SnTiWTe6 (Cm)

This crystal was modelled from SnTiMoS6 (Cm; itself made from SnS2 by substitution) by replacing S by Te, then replacing Mo by W.

Method
The geometry is from PBE (VASP, 450 eV cutoff) under symmetry constraints. Single-point runs followed with r2SCAN (VASP). Values from the machine-learned potential PET-OMat-S follow a separate relaxation.

Computing times, on virtual CPUs of a shared server
Method | k-points | One run
PBE (VASP) | 8×8×3 | 3.4 min on 2 CPUs
r2SCAN (VASP) | 8×8×3 | 3.4 min on 4 CPUs
PET-OMat-S | n/a | under 1 s on 1 CPU
One run is the wall time to compute the 9-atom cell from scratch, at fixed geometry with those k-points, plus any analysis of its bands, orbitals and charges, which differs between methods.

A machine-learned potential finds that this structure, once disturbed, distorts and gains at least 14 meV per atom. The density of states is a broadened average over interpolated bands, and can be 20% or more from the value at the Fermi level itself.

Structure
The crystal is monoclinic (Cm). Its primitive cell in extended XYZ format, in Å:
9
Lattice="0.9203 -3.623 0 7.0787 3.7265 -0.2485 -2.4095 -0.6121 9.1944" pbc="T T T"
Te 3.369 0.856 8.92
Te 3.387 0.86 3.001
Te -0.558 -0.142 2.898
Te 6.153 -0.365 6.406
Te 1.7 -1.497 5.469
Te 2.676 -1.249 0.114
Ti 0.251 0.064 0.285
W 1.858 -1.456 2.719
Sn 3.523 0.895 5.971

Stability
At 0 K, PET-OMat-S finds it unstable, with imaginary vibration in a supercell of 72 atoms (down to 60i cm⁻¹).

Properties
Formation energy (eV/atom): PBE gives −0.237, PET-OMat-S gives −0.247
Volume per atom (Å³): PBE gives 29.45, PET-OMat-S gives 29.15
Bulk modulus (GPa): PET-OMat-S gives 16
Density of states at E_F (states/eV per atom): PBE gives 0.51, r2SCAN gives 0.44

It has no band gap in PBE, and the states at the Fermi level are mainly Te p, Ti d and W d.